Relaxed structures: Rb2GeS3

Biaxial strain was applied to Rb2GeS3 in the (100) plane. Positive strain is tensile. The atoms and the rest of the lattice relaxed, so that the only stress is the imposed one.

Rb2GeS3 (C2/m), relaxed in PBE (GPAW):
{"group": "C2/m", "cell": {"a": 13.767, "b": 7.002, "c": 9.881, "beta": 125.61}, "sites": [["Ge", "4i", 0.1192, 0.5, 0.1824], ["Rb", "4i", 0.0836, 0, 0.3676], ["Rb", "4i", 0.188, 0.5, 0.8142], ["S", "4g", 0, 0.2571, 0], ["S", "4i", 0.1147, 0.5, 0.4], ["S", "4i", 0.2062, 0, 0.7767]]}

Rb2GeS3 (C2/m), -1% biaxial strain in the (100) plane, relaxed in PBE (GPAW):
{"group": "C2/m", "cell": {"a": 13.75, "b": 6.932, "c": 9.783, "beta": 125.11}, "sites": [["Ge", "4i", 0.1192, 0.5, 0.1822], ["Rb", "4i", 0.0836, 0, 0.368], ["Rb", "4i", 0.1862, 0.5, 0.812], ["S", "4g", 0, 0.2553, 0], ["S", "4i", 0.1153, 0.5, 0.4025], ["S", "4i", 0.207, 0, 0.7786]]}

Rb2GeS3 (C2/m), -0.5% biaxial strain in the (100) plane, relaxed in PBE (GPAW):
{"group": "C2/m", "cell": {"a": 13.759, "b": 6.967, "c": 9.832, "beta": 125.37}, "sites": [["Ge", "4i", 0.1192, 0.5, 0.1823], ["Rb", "4i", 0.0836, 0, 0.3677], ["Rb", "4i", 0.1871, 0.5, 0.813], ["S", "4g", 0, 0.2562, 0], ["S", "4i", 0.115, 0.5, 0.4013], ["S", "4i", 0.2066, 0, 0.7777]]}

Rb2GeS3 (C2/m), +0.5% biaxial strain in the (100) plane, relaxed in PBE (GPAW):
{"group": "C2/m", "cell": {"a": 13.774, "b": 7.037, "c": 9.931, "beta": 125.83}, "sites": [["Ge", "4i", 0.1192, 0.5, 0.1824], ["Rb", "4i", 0.0837, 0, 0.3675], ["Rb", "4i", 0.1889, 0.5, 0.8154], ["S", "4g", 0, 0.2581, 0], ["S", "4i", 0.1144, 0.5, 0.3986], ["S", "4i", 0.2058, 0, 0.7758]]}

Rb2GeS3 (C2/m), +1% biaxial strain in the (100) plane, relaxed in PBE (GPAW):
{"group": "C2/m", "cell": {"a": 13.779, "b": 7.072, "c": 9.98, "beta": 126.03}, "sites": [["Ge", "4i", 0.1192, 0.5, 0.1823], ["Rb", "4i", 0.0838, 0, 0.3675], ["Rb", "4i", 0.1897, 0.5, 0.8168], ["S", "4g", 0, 0.259, 0], ["S", "4i", 0.114, 0.5, 0.3972], ["S", "4i", 0.2054, 0, 0.775]]}

Rb2GeS3 (C2/m), +1% biaxial strain in the (100) plane, other dimensions held, relaxed in PBE (GPAW):
{"group": "C2/m", "cell": {"a": 13.814, "b": 7.072, "c": 9.98, "beta": 125.88}, "sites": [["Ge", "4i", 0.119, 0.5, 0.1818], ["Rb", "4i", 0.0842, 0, 0.3682], ["Rb", "4i", 0.1886, 0.5, 0.8162], ["S", "4g", 0, 0.2592, 0], ["S", "4i", 0.1142, 0.5, 0.397], ["S", "4i", 0.2061, 0, 0.7759]]}
